Relaxed structures: Sr2AuCu

In Sr2AuCu, one Sr atom in 16 (next to 3 Au and 4 Cu) was replaced by Na, La or Hf. All runs used one cell of 32 atoms, in which the atoms and the lattice relaxed.

Sr2AuCu (P21/m), relaxed in HSE06:
{"group": "P2_1/m", "cell": {"a": 6.286, "b": 4.593, "c": 8.847, "beta": 110.57}, "sites": [["Au", "2e", 0.3744, 0.75, 0.2186], ["Cu", "2e", 0.3779, 0.75, 0.7193], ["Sr", "2e", 0.2191, 0.25, 0.9313], ["Sr", "2e", 0.2223, 0.25, 0.4291]]}

Na substituting for Sr (next to 3 Au and 4 Cu) in Sr2AuCu (P21/m), 1 in 16, relaxed in r2SCAN:
32
Lattice="0 -9.0097 0 3.1728 -4.5048 8.2488 -9.123 0 8.2534" pbc="T T T"
Au -1.606 -7.883 1.785
Au -1.606 -3.379 1.785
Sr 0.015 -10.136 3.537
Na -0.018 -5.631 3.55
Sr -2.923 -7.839 4.681
Sr -2.923 -3.423 4.681
Cu -6.237 -7.88 5.956
Cu -0.042 -7.878 5.951
Cu -6.237 -3.382 5.956
Cu -0.042 -3.384 5.951
Au -1.375 -10.136 6.427
Au -1.328 -5.631 6.441
Sr -4.531 -5.631 7.648
Sr -4.552 -10.136 7.658
Sr 1.6 -10.136 7.655
Sr 1.615 -5.631 7.691
Sr -1.409 -7.885 8.827
Sr -1.409 -3.378 8.827
Sr -7.59 -7.839 8.881
Sr -7.59 -3.423 8.881
Au -4.573 -7.895 10.053
Au -4.573 -3.367 10.053
Cu 0.296 -10.136 10.543
Cu -5.803 -5.631 10.532
Cu -5.913 -10.136 10.566
Cu 0.257 -5.631 10.576
Sr -2.974 -10.136 11.807
Sr -2.935 -5.631 11.829
Sr -6.021 -7.841 12.943
Sr -6.021 -3.421 12.943
Au -4.383 -10.136 14.697
Au -4.372 -5.631 14.724

Na substituting for Sr (next to 3 Au and 4 Cu) in Sr2AuCu (P21/m), 1 in 16, relaxed in PBEsol:
32
Lattice="0 -8.9166 0 3.1203 -4.4583 8.116 -9.0304 0 8.1429" pbc="T T T"
Au -1.587 -7.802 1.761
Au -1.587 -3.344 1.761
Sr 0.009 -10.031 3.482
Na -0.006 -5.573 3.49
Sr -2.909 -7.76 4.619
Sr -2.909 -3.385 4.619
Cu -6.162 -7.799 5.868
Cu -0.049 -7.797 5.856
Cu -6.162 -3.347 5.868
Cu -0.049 -3.348 5.856
Au -1.378 -10.031 6.33
Au -1.334 -5.573 6.348
Sr -4.508 -10.031 7.549
Sr 1.569 -10.031 7.534
Sr -4.49 -5.573 7.542
Sr 1.584 -5.573 7.571
Sr -1.409 -7.803 8.693
Sr -1.409 -3.343 8.693
Sr -7.517 -7.761 8.752
Sr -7.517 -3.385 8.752
Au -4.533 -7.814 9.908
Au -4.533 -3.331 9.908
Cu -5.868 -10.031 10.418
Cu 0.26 -10.031 10.384
Cu -5.771 -5.573 10.389
Cu 0.228 -5.573 10.419
Sr -2.953 -10.031 11.627
Sr -2.921 -5.573 11.647
Sr -5.971 -7.764 12.758
Sr -5.971 -3.382 12.758
Au -4.361 -10.031 14.474
Au -4.348 -5.573 14.505

Na substituting for Sr (next to 3 Au and 4 Cu) in Sr2AuCu (P21/m), 1 in 16, relaxed in HSE06:
32
Lattice="0 -9.1614 0 3.1733 -4.5807 8.2555 -9.3125 0 8.3323" pbc="T T T"
Au -1.641 -8.019 1.796
Au -1.641 -3.432 1.796
Sr -0.023 -10.307 3.543
Na -0.04 -5.726 3.559
Sr -2.984 -7.973 4.718
Sr -2.984 -3.478 4.718
Cu -6.353 -8.012 6.006
Cu -0.066 -8.005 5.959
Cu -6.353 -3.439 6.006
Cu -0.066 -3.447 5.959
Au -1.428 -10.307 6.451
Au -1.395 -5.726 6.479
Sr -4.667 -10.307 7.721
Sr 1.576 -10.307 7.681
Sr -4.648 -5.726 7.715
Sr 1.589 -5.726 7.717
Sr -7.76 -7.975 8.935
Sr -1.48 -8.018 8.851
Sr -7.76 -3.477 8.935
Sr -1.48 -3.434 8.851
Au -4.71 -8.025 10.113
Au -4.71 -3.426 10.113
Cu -6.079 -10.307 10.637
Cu 0.236 -10.307 10.579
Cu -5.98 -5.726 10.608
Cu 0.186 -5.726 10.612
Sr -3.103 -10.307 11.853
Sr -3.069 -5.726 11.874
Sr -6.167 -7.978 13.027
Sr -6.167 -3.473 13.027
Au -4.534 -10.307 14.767
Au -4.524 -5.726 14.795

La substituting for Sr (next to 3 Au and 4 Cu) in Sr2AuCu (P21/m), 1 in 16, relaxed in r2SCAN:
32
Lattice="0 -9.0195 0 3.1656 -4.5097 8.2292 -9.1729 0 8.2609" pbc="T T T"
Au -1.559 -7.877 1.838
Au -1.559 -3.398 1.838
Sr 0.013 -10.147 3.542
La -0.053 -5.637 3.57
Sr -3.028 -7.907 4.715
Sr -3.028 -3.367 4.715
Cu -0.04 -7.868 5.847
Cu -0.04 -3.407 5.847
Cu -6.241 -7.893 5.947
Cu -6.241 -3.381 5.947
Au -1.365 -10.147 6.446
Au -1.42 -5.637 6.409
Sr 1.602 -5.637 7.628
Sr -4.562 -10.147 7.683
Sr 1.614 -10.147 7.669
Sr -4.578 -5.637 7.693
Sr -1.406 -7.89 8.809
Sr -1.406 -3.384 8.809
Sr -7.606 -7.886 8.852
Sr -7.606 -3.388 8.852
Au -4.615 -7.883 10.049
Au -4.615 -3.392 10.049
Cu 0.246 -5.637 10.521
Cu -5.939 -10.147 10.557
Cu 0.257 -10.147 10.612
Cu -6.071 -5.637 10.611
Sr -3.004 -10.147 11.782
Sr -3.02 -5.637 11.762
Sr -6.029 -7.884 12.936
Sr -6.029 -3.391 12.936
Au -4.397 -10.147 14.68
Au -4.389 -5.637 14.69

La substituting for Sr (next to 3 Au and 4 Cu) in Sr2AuCu (P21/m), 1 in 16, relaxed in PBEsol:
32
Lattice="0 -8.9136 0 3.1153 -4.4568 8.0999 -9.0752 0 8.1496" pbc="T T T"
Au -1.536 -7.781 1.819
Au -1.536 -3.361 1.819
Sr 0.018 -10.028 3.486
La -0.054 -5.571 3.511
Sr -3.004 -7.818 4.649
Sr -3.004 -3.324 4.649
Cu -0.046 -7.774 5.751
Cu -0.046 -3.368 5.751
Cu -6.168 -7.801 5.861
Cu -6.168 -3.341 5.861
Au -1.361 -10.028 6.35
Au -1.416 -5.571 6.308
Sr 1.584 -10.028 7.55
Sr 1.572 -5.571 7.512
Sr -4.518 -10.028 7.573
Sr -4.534 -5.571 7.577
Sr -7.53 -7.793 8.728
Sr -1.406 -7.797 8.68
Sr -7.53 -3.349 8.728
Sr -1.406 -3.345 8.68
Au -4.571 -7.786 9.904
Au -4.571 -3.356 9.904
Cu -5.889 -10.028 10.411
Cu 0.223 -5.571 10.366
Cu 0.229 -10.028 10.458
Cu -6.014 -5.571 10.461
Sr -2.981 -10.028 11.606
Sr -2.996 -5.571 11.592
Sr -5.98 -7.79 12.753
Sr -5.98 -3.352 12.753
Au -4.374 -10.028 14.463
Au -4.367 -5.571 14.476

La substituting for Sr (next to 3 Au and 4 Cu) in Sr2AuCu (P21/m), 1 in 16, relaxed in HSE06:
32
Lattice="0 -9.1666 0 3.1675 -4.5833 8.2307 -9.3743 0 8.3378" pbc="T T T"
Au -1.591 -7.995 1.866
Au -1.591 -3.463 1.866
Sr -0.021 -10.312 3.548
La -0.108 -5.729 3.565
Sr -3.088 -8.037 4.75
Sr -3.088 -3.422 4.75
Cu -0.068 -7.999 5.859
Cu -0.068 -3.46 5.859
Cu -6.374 -8.022 5.998
Cu -6.374 -3.436 5.998
Au -1.465 -5.729 6.411
Au -1.428 -10.312 6.475
Sr 1.584 -5.729 7.648
Sr -4.689 -10.312 7.743
Sr 1.594 -10.312 7.689
Sr -4.701 -5.729 7.748
Sr -1.481 -8.017 8.829
Sr -1.481 -3.441 8.829
Sr -7.785 -8.01 8.916
Sr -7.785 -3.448 8.916
Au -4.753 -8.011 10.102
Au -4.753 -3.447 10.102
Cu 0.179 -5.729 10.55
Cu -6.113 -10.312 10.625
Cu 0.179 -10.312 10.637
Cu -6.237 -5.729 10.673
Sr -3.143 -10.312 11.825
Sr -3.156 -5.729 11.808
Sr -6.198 -8.008 13.007
Sr -6.198 -3.451 13.007
Au -4.558 -10.312 14.741
Au -4.553 -5.729 14.756

Hf substituting for Sr (next to 3 Au and 4 Cu) in Sr2AuCu (P21/m), 1 in 16, relaxed in r2SCAN:
32
Lattice="0 -9.0411 0 3.1035 -4.5206 8.0655 -9.1099 0 8.1415" pbc="T T T"
Au -1.406 -7.811 1.941
Au -1.406 -3.491 1.941
Cu -2.781 -5.651 2.486
Sr 0.058 -10.171 3.461
Hf -0.157 -5.651 3.519
Sr -3.011 -7.935 4.64
Sr -3.011 -3.367 4.64
Cu -0.028 -7.795 5.522
Cu -0.028 -3.506 5.522
Cu -6.226 -7.915 5.867
Cu -6.226 -3.387 5.867
Au -1.407 -5.651 6.135
Au -1.313 -10.171 6.3
Sr 1.562 -5.651 7.436
Sr -4.532 -10.171 7.562
Sr 1.603 -10.171 7.571
Sr -4.568 -5.651 7.61
Sr -1.343 -7.899 8.622
Sr -1.343 -3.402 8.622
Sr -7.588 -7.868 8.77
Sr -7.588 -3.433 8.77
Au -4.601 -7.917 9.879
Au -4.601 -3.384 9.879
Cu 0.301 -5.651 10.299
Cu -5.928 -10.171 10.391
Cu -6.52 -5.651 10.617
Sr -3.082 -5.651 11.524
Sr -3.014 -10.171 11.576
Sr -6.089 -7.86 12.703
Sr -6.089 -3.441 12.703
Au -4.432 -10.171 14.419
Au -4.412 -5.651 14.45

Hf substituting for Sr (next to 3 Au and 4 Cu) in Sr2AuCu (P21/m), 1 in 16, relaxed in PBEsol:
32
Lattice="0 -8.9208 0 3.0587 -4.4604 7.9505 -9.0195 0 8.0413" pbc="T T T"
Au -1.392 -7.708 1.926
Au -1.392 -3.443 1.926
Sr 0.07 -10.036 3.407
Hf -0.161 -5.576 3.471
Sr -2.997 -7.837 4.584
Sr -2.997 -3.314 4.584
Cu -0.043 -7.701 5.442
Cu -0.043 -3.45 5.442
Cu -6.156 -7.81 5.788
Cu -6.156 -3.342 5.788
Au -1.414 -5.576 6.057
Au -1.304 -10.036 6.211
Sr 1.53 -5.576 7.343
Sr -4.493 -10.036 7.473
Sr 1.569 -10.036 7.462
Sr -4.524 -5.576 7.484
Sr -1.351 -7.793 8.512
Sr -1.351 -3.358 8.512
Sr -7.519 -7.761 8.651
Sr -7.519 -3.39 8.651
Au -4.58 -7.779 9.758
Au -4.58 -3.372 9.758
Cu 0.282 -5.576 10.166
Cu -5.876 -10.036 10.26
Cu 0.278 -10.036 10.412
Cu -6.326 -5.576 10.428
Sr -2.998 -10.036 11.413
Sr -3.041 -5.576 11.385
Sr -6.041 -7.752 12.545
Sr -6.041 -3.399 12.545
Au -4.415 -10.036 14.22
Au -4.391 -5.576 14.265

Hf substituting for Sr (next to 3 Au and 4 Cu) in Sr2AuCu (P21/m), 1 in 16, relaxed in HSE06:
32
Lattice="0 -9.1874 0 3.1107 -4.5937 8.0729 -9.2988 0 8.2136" pbc="T T T"
Au -1.412 -7.906 1.985
Au -1.412 -3.579 1.985
Sr 0.022 -10.336 3.469
Hf -0.208 -5.742 3.515
Sr -3.065 -8.062 4.671
Sr -3.065 -3.422 4.671
Cu -0.05 -7.925 5.529
Cu -0.05 -3.559 5.529
Cu -6.357 -8.043 5.918
Cu -6.357 -3.441 5.918
Au -1.44 -5.742 6.117
Au -1.374 -10.336 6.334
Sr 1.546 -5.742 7.458
Sr -4.653 -10.336 7.623
Sr 1.583 -10.336 7.597
Sr -4.682 -5.742 7.65
Sr -1.41 -8.025 8.646
Sr -1.41 -3.46 8.646
Sr -7.763 -7.989 8.834
Sr -7.763 -3.496 8.834
Au -4.74 -8.034 9.936
Au -4.74 -3.451 9.936
Cu 0.242 -5.742 10.333
Cu -6.098 -10.336 10.461
Cu 0.241 -10.336 10.579
Cu -6.593 -5.742 10.651
Sr -3.147 -10.336 11.619
Sr -3.199 -5.742 11.579
Sr -6.249 -7.986 12.778
Sr -6.249 -3.498 12.778
Au -4.589 -10.336 14.485
Au -4.57 -5.742 14.522
